Fe2RuCd (Fm-3m)

Fe2RuCd was modelled from Fe2CoGa (Fm-3m) by replacing Co by Ru, then replacing Ga by Cd.

PBEsol: plane-wave DFT (VASP), gave the structure
SevenNet-l3i5: machine-learned potential, relaxed for itself

Computing times, on virtual CPUs of a shared server
Method | k-points | One run
PBEsol (VASP) | 12×12×12 | 96 s on 1 CPU
SevenNet-l3i5 | n/a | under 1 s on 1 CPU
One run is the wall time to compute the 4-atom cell from scratch, at fixed geometry with those k-points, plus any analysis of its bands, orbitals and charges, which differs between methods.

A machine-learned potential finds that this structure, once disturbed, distorts and gains at least 47 meV per atom. The density of states is a broadened average over interpolated bands, and can be 20% or more from the value at the Fermi level itself. The Fermi velocity is from interpolated bands, which at times puts it 10 to 20% too low. Bulk Fe2RuCd was computed with parallel spins. At its relaxed geometry under PBEsol, one antiparallel start ends about 70 meV per magnetic atom higher, and no other order was tried.

The crystal is cubic (Fm-3m). Its primitive cell in POSCAR format:
Fe2RuCd
1.0
0 3.0299 3.0299
3.0299 0 3.0299
3.0299 3.0299 0
Fe Ru Cd
2 1 1
Direct
0.75 0.75 0.75
0.25 0.25 0.25
0 0 0
0.5 0.5 0.5

Formation energy (eV/atom): PBEsol gives 0.425, SevenNet-l3i5 gives 0.344
Spin moment per atom (μB): PBEsol gives 1.62
Volume per atom (Å³): PBEsol gives 13.91, SevenNet-l3i5 gives 14.71
Density of states at E_F (states/eV per atom): PBEsol gives 1.28
Mean Fermi velocity (10⁵ m/s): PBEsol gives 1.9

It has no band gap in PBEsol, and the states at the Fermi level are mainly Fe d.

At 0 K, SevenNet-l3i5 finds it unstable against strain. In PBEsol it is unstable against its elements.